Sr2CdSe3 (Immm)

Sr2CdSe3 was built from Sr2CdO3 (Immm) by replacing O by Se.

Our DFT code relaxed the cell in r2SCAN, with our DFT code's soft PAW datasets, plane waves to 500 eV, Gaussian smearing of 0.02 eV. That geometry also served for G0W0@r2SCAN (VASP). A copy was also relaxed with PBEsol (our DFT code).

Computing times, on virtual CPUs of a shared AMD EPYC server
Method | k-points | One run
r2SCAN (our DFT code) | 6×6×6 | 61 s on 1 CPU
PBEsol (our DFT code) | 6×6×6 | 33 s on 1 CPU
r2SCAN+D3(BJ) (our DFT code) | 6×6×6 | 36 s on 1 CPU
TM (VASP) | 6×6×6 | not given
r2SCAN0 (our DFT code) | 4×4×4 | 80 s on 2 CPUs
HSE06 (VASP) | 4×4×4 | not given
G0W0@r2SCAN (VASP) | 4×4×4 | not given
evGW0@r2SCAN (VASP) | 3×3×3 | not given
One run is the wall time to compute the 6-atom cell from scratch, at fixed geometry with those k-points, plus any analysis of its bands, orbitals and charges, which differs between methods. Semilocal runs correct the energies, forces and stresses of r2SCAN0 (our DFT code) and HSE06 (VASP) for a coarse k-mesh, and a single run's time leaves them out.

A machine-learned potential finds that this structure, once disturbed, distorts and gains at least 6 meV per atom. The G0W0@r2SCAN gap is rough, as its basis and k-mesh aren't fully converged.

The crystal is orthorhombic (Immm). Its primitive cell in JSON:
{"lattice_angstrom": [[-4.2906, 0.0, 0.0], [0.0, 6.1761, 0.0], [2.1453, -3.088, -6.3939]], "species": ["Se", "Se", "Se", "Sr", "Sr", "Cd"], "fractional": [[0.0, 0.5, 0.0], [0.3477, 0.8477, 0.6953], [0.6523, 0.1523, 0.3047], [0.6671, 0.6671, 0.3343], [0.3329, 0.3329, 0.6657], [0.0, 0.0, 0.0]]}

Property | Method and value
Band gap (eV) | r2SCAN gives 1.94, G0W0@r2SCAN gives 2.65, PBEsol gives 1.41
Formation energy (eV/atom) | r2SCAN gives −1.755, PBEsol gives −1.494
Volume per atom (Å³) | r2SCAN gives 28.24, PBEsol gives 27.27
Bulk modulus (GPa) | PBEsol gives 50

In r2SCAN the valence edge is mainly Se p; the conduction edge is mainly Cd s and Se s. The self-consistent evGW0@r2SCAN in the program VASP gives a band gap of 2.71 eV. r2SCAN0 typically makes a semiconductor's gap 0.7 eV too wide. The hybrid r2SCAN0 in our DFT code disagrees on the band gap, giving 3.32 eV.

At 0 K, r2SCAN finds it unstable, with imaginary vibration at the zone centre (down to 57i cm⁻¹).